Relaxed structures: AgAuGa2Se4

A uniaxial stress strained AgAuGa2Se4 along [100]. Positive strain is tensile. The atoms and the rest of the lattice relaxed, so that the only stress is the imposed one.

AgAuGa2Se4 (I-4), relaxed in HSE06 (VASP):
{"group": "I-4", "cell": {"a": 5.962, "c": 11.167}, "sites": [["Ag", "2a", 0, 0, 0], ["Au", "2d", 0, 0.5, 0.75], ["Ga", "2b", 0, 0, 0.5], ["Ga", "2c", 0, 0.5, 0.25], ["Se", "8g", 0.2207, 0.2477, 0.3739]]}

AgAuGa2Se4 (I-4), relaxed in PBEsol (GPAW):
{"group": "I-4", "cell": {"a": 5.898, "c": 11.242}, "sites": [["Ag", "2a", 0, 0, 0], ["Au", "2d", 0, 0.5, 0.75], ["Ga", "2b", 0, 0, 0.5], ["Ga", "2c", 0, 0.5, 0.25], ["Se", "8g", 0.2291, 0.2492, 0.3747]]}

AgAuGa2Se4 (I-4), relaxed in SG4 (VASP):
{"group": "I-4", "cell": {"a": 5.884, "c": 11.155}, "sites": [["Ag", "2a", 0, 0, 0], ["Au", "2d", 0, 0.5, 0.75], ["Ga", "2b", 0, 0, 0.5], ["Ga", "2c", 0, 0.5, 0.25], ["Se", "8g", 0.2278, 0.2485, 0.3743]]}

AgAuGa2Se4 (I-4), +0.75% uniaxial strain along [100], relaxed in HSE06 (VASP):
{"group": "C2", "cell": {"a": 8.451, "b": 11.13, "c": 5.946, "beta": 134.7}, "sites": [["Ag", "2a", 0, 0.0006, 0], ["Au", "2b", 0, 0.2493, 0.5], ["Ga", "2a", 0, 0.4997, 0], ["Ga", "2b", 0, 0.7504, 0.5], ["Se", "4c", 0.22, 0.6261, 0.4677], ["Se", "4c", 0.2477, 0.3739, 0.0266]]}

AgAuGa2Se4 (I-4), +0.75% uniaxial strain along [100], relaxed in PBEsol (GPAW):
{"group": "C2", "cell": {"a": 8.359, "b": 11.204, "c": 5.88, "beta": 134.69}, "sites": [["Ag", "2a", 0, 0.0005, 0], ["Au", "2b", 0, 0.2494, 0.5], ["Ga", "2a", 0, 0.4997, 0], ["Ga", "2b", 0, 0.7504, 0.5], ["Se", "4c", 0.2284, 0.6253, 0.4777], ["Se", "4c", 0.2491, 0.3746, 0.0196]]}

AgAuGa2Se4 (I-4), +0.75% uniaxial strain along [100], relaxed in r2SCAN (VASP):
{"group": "C2", "cell": {"a": 8.443, "b": 11.084, "c": 5.941, "beta": 134.7}, "sites": [["Ag", "2a", 0, 0.0005, 0], ["Au", "2b", 0, 0.2492, 0.5], ["Ga", "2a", 0, 0.4999, 0], ["Ga", "2b", 0, 0.7503, 0.5], ["Se", "4c", 0.2214, 0.6259, 0.4696], ["Se", "4c", 0.2481, 0.3741, 0.0258]]}

AgAuGa2Se4 (I-4), +0.75% uniaxial strain along [100], relaxed in SG4 (VASP):
{"group": "C2", "cell": {"a": 8.338, "b": 11.118, "c": 5.865, "beta": 134.69}, "sites": [["Ag", "2a", 0, 0.0006, 0], ["Au", "2b", 0, 0.249, 0.5], ["Ga", "2a", 0, 0.4997, 0], ["Ga", "2b", 0, 0.7506, 0.5], ["Se", "4c", 0.227, 0.6257, 0.4756], ["Se", "4c", 0.2483, 0.3743, 0.0199]]}

AgAuGa2Se4 (I-4), +1.5% uniaxial strain along [100], relaxed in HSE06 (VASP):
{"group": "C2", "cell": {"a": 8.47, "b": 11.095, "c": 5.929, "beta": 134.4}, "sites": [["Ag", "2a", 0, 0.0012, 0], ["Au", "2b", 0, 0.2482, 0.5], ["Ga", "2a", 0, 0.4994, 0], ["Ga", "2b", 0, 0.751, 0.5], ["Se", "4c", 0.2191, 0.6261, 0.467], ["Se", "4c", 0.2474, 0.3739, 0.0259]]}

AgAuGa2Se4 (I-4), +1.5% uniaxial strain along [100], relaxed in PBEsol (GPAW):
{"group": "C2", "cell": {"a": 8.376, "b": 11.169, "c": 5.862, "beta": 134.38}, "sites": [["Ag", "2a", 0, 0.0011, 0], ["Au", "2b", 0, 0.2486, 0.5], ["Ga", "2a", 0, 0.4994, 0], ["Ga", "2b", 0, 0.7509, 0.5], ["Se", "4c", 0.2276, 0.6254, 0.4769], ["Se", "4c", 0.249, 0.3746, 0.0188]]}

AgAuGa2Se4 (I-4), +1.5% uniaxial strain along [100], relaxed in r2SCAN (VASP):
{"group": "C2", "cell": {"a": 8.461, "b": 11.048, "c": 5.924, "beta": 134.39}, "sites": [["Ag", "2a", 0, 0.0013, 0], ["Au", "2b", 0, 0.2479, 0.5], ["Ga", "2a", 0, 0.4994, 0], ["Ga", "2b", 0, 0.7512, 0.5], ["Se", "4c", 0.2203, 0.6259, 0.4687], ["Se", "4c", 0.2479, 0.3742, 0.0248]]}

AgAuGa2Se4 (I-4), +1.5% uniaxial strain along [100], relaxed in SG4 (VASP):
{"group": "C2", "cell": {"a": 8.355, "b": 11.081, "c": 5.847, "beta": 134.38}, "sites": [["Ag", "2a", 0, 0.0012, 0], ["Au", "2b", 0, 0.2482, 0.5], ["Ga", "2a", 0, 0.4994, 0], ["Ga", "2b", 0, 0.7511, 0.5], ["Se", "4c", 0.2262, 0.6258, 0.4748], ["Se", "4c", 0.2481, 0.3743, 0.0191]]}

AgAuGa2Se4 (I-4), +2.25% uniaxial strain along [100], relaxed in HSE06 (VASP):
{"group": "C2", "cell": {"a": 8.49, "b": 11.058, "c": 5.914, "beta": 134.1}, "sites": [["Ag", "2a", 0, 0.0019, 0], ["Au", "2b", 0, 0.2473, 0.5], ["Ga", "2a", 0, 0.4991, 0], ["Ga", "2b", 0, 0.7515, 0.5], ["Se", "4c", 0.2184, 0.6262, 0.4663], ["Se", "4c", 0.2474, 0.3739, 0.0254]]}

AgAuGa2Se4 (I-4), +2.25% uniaxial strain along [100], relaxed in PBEsol (GPAW):
{"group": "C2", "cell": {"a": 8.394, "b": 11.132, "c": 5.844, "beta": 134.07}, "sites": [["Ag", "2a", 0, 0.0017, 0], ["Au", "2b", 0, 0.2478, 0.5], ["Ga", "2a", 0, 0.4991, 0], ["Ga", "2b", 0, 0.7514, 0.5], ["Se", "4c", 0.2269, 0.6254, 0.4762], ["Se", "4c", 0.2489, 0.3746, 0.0182]]}

AgAuGa2Se4 (I-4), +2.25% uniaxial strain along [100], relaxed in r2SCAN (VASP) (doubtful: this method may have relaxed the cell to another structure than the given one):
{"group": "C2", "cell": {"a": 8.447, "b": 11.035, "c": 5.905, "beta": 133.86}, "sites": [["Ag", "2a", 0, 0.0016, 0], ["Au", "2b", 0, 0.2186, 0.5], ["Ga", "2a", 0, 0.5038, 0], ["Ga", "2b", 0, 0.7656, 0.5], ["Se", "4c", 0.2132, 0.6286, 0.4701], ["Se", "4c", 0.2411, 0.3765, 0.0145]]}

AgAuGa2Se4 (I-4), +2.25% uniaxial strain along [100], relaxed in SG4 (VASP):
{"group": "C2", "cell": {"a": 8.372, "b": 11.044, "c": 5.829, "beta": 134.06}, "sites": [["Ag", "2a", 0, 0.0017, 0], ["Au", "2b", 0, 0.2466, 0.5], ["Ga", "2a", 0, 0.4993, 0], ["Ga", "2b", 0, 0.7521, 0.5], ["Se", "4c", 0.2253, 0.6258, 0.4743], ["Se", "4c", 0.2476, 0.3743, 0.0178]]}

AgAuGa2Se4 (I-4), +2.25% uniaxial strain along [100], other dimensions held, relaxed in HSE06 (VASP):
{"group": "C2", "cell": {"a": 8.527, "b": 11.167, "c": 5.962, "beta": 134.36}, "sites": [["Ag", "2a", 0, 0.0011, 0], ["Au", "2b", 0, 0.2483, 0.5], ["Ga", "2a", 0, 0.4994, 0], ["Ga", "2b", 0, 0.751, 0.5], ["Se", "4c", 0.2184, 0.6263, 0.466], ["Se", "4c", 0.2472, 0.3738, 0.0263]]}

AgAuGa2Se4 (I-4), +2.25% uniaxial strain along [100], other dimensions held, relaxed in PBEsol (GPAW):
{"group": "C2", "cell": {"a": 8.436, "b": 11.242, "c": 5.898, "beta": 134.36}, "sites": [["Ag", "2a", 0, 0.001, 0], ["Au", "2b", 0, 0.2487, 0.5], ["Ga", "2a", 0, 0.4994, 0], ["Ga", "2b", 0, 0.7508, 0.5], ["Se", "4c", 0.2274, 0.6255, 0.4763], ["Se", "4c", 0.2487, 0.3745, 0.019]]}

AgAuGa2Se4 (I-4), +2.25% uniaxial strain along [100], other dimensions held, relaxed in r2SCAN (VASP):
{"group": "C2", "cell": {"a": 8.519, "b": 11.124, "c": 5.956, "beta": 134.36}, "sites": [["Ag", "2a", 0, 0.0012, 0], ["Au", "2b", 0, 0.248, 0.5], ["Ga", "2a", 0, 0.4995, 0], ["Ga", "2b", 0, 0.751, 0.5], ["Se", "4c", 0.2199, 0.6261, 0.4679], ["Se", "4c", 0.2476, 0.3741, 0.0252]]}

AgAuGa2Se4 (I-4), +2.25% uniaxial strain along [100], other dimensions held, relaxed in SG4 (VASP):
{"group": "C2", "cell": {"a": 8.415, "b": 11.155, "c": 5.884, "beta": 134.36}, "sites": [["Ag", "2a", 0, 0.0012, 0], ["Au", "2b", 0, 0.2486, 0.5], ["Ga", "2a", 0, 0.4993, 0], ["Ga", "2b", 0, 0.7509, 0.5], ["Se", "4c", 0.2261, 0.6259, 0.4742], ["Se", "4c", 0.248, 0.3741, 0.0193]]}
